Computed properties of Ti6MnSb2 (P-62m)

Ti6MnSb2 was derived from Ti6CrSb2 (Amm2) by replacing Cr by Mn.

VASP relaxed the cell in PBEsol, with PBE PAW potentials (Ti_sv, Mn_pv, Sb), a 500 eV cutoff, Gaussian smearing of 0.1 eV. That geometry also served for r2SCAN (GPAW). A copy was also relaxed with the machine-learned potential PET-OMat-S.

Computing times, on virtual CPUs of a shared AMD EPYC server
Method | k-points | One run
PBEsol (VASP) | 10×6×6 | not given
r2SCAN (GPAW) | 10×6×6 | 10 min on 8 CPUs
TM (VASP) | 10×6×6 | not given
PET-OMat-S | n/a | under 1 s on 1 CPU
PBEsol+DMFT (w2dynamics) | 10×6×6 | not given
One run is the wall time to compute the 9-atom cell from scratch, at fixed geometry with those k-points, plus any analysis of its bands, orbitals and charges, which differs between methods. DMFT's k-points and times are for primitive cells, which can have fewer atoms, and one run covers its bands and all the iterations of its loop.

The properties listed below are for a state with no moment on Mn. The formation energy's elemental references include antiferromagnetic fcc Mn. The density of states is a broadened average over interpolated bands, and can be 20% or more from the value at the Fermi level itself.

Hexagonal, P-62m (No. 189), with a = 7.277 Å, c = 3.332 Å
Ti 3f (0, 0.6169, 0), 3g (0, 0.2401, 1/2)
Mn 1a (0, 0, 0)
Sb 2d (1/3, 2/3, 1/2)

At 0 K, PET-OMat-S finds no imaginary vibration in a supercell of 36 atoms.

Property | PBEsol | PET-OMat-S | r2SCAN
Formation energy (eV/atom) | −0.414 | −0.385 | n/a
Volume per atom (Å³) | 16.98 | 17.53 | n/a
Bulk modulus (GPa) | n/a | 116 | n/a
Density of states at E_F (states/eV per atom) | 1.15 | n/a | 1.01

It has no band gap in PBEsol, and the states at the Fermi level are mainly Ti d. Dynamical mean-field theory (PBEsol+DMFT in w2dynamics; U = 6 eV and J = 0.76 eV on Mn d; U = 3.7 eV and J = 0.57 eV on Ti d; a static U of 2 eV on Sb p) describes the paramagnet at 600 K. Such results depend on U and J, and some true Mott insulators stay metals. The paramagnet is a Fermi liquid. It has a mass enhancement of 1.3 and no large unscreened d moment.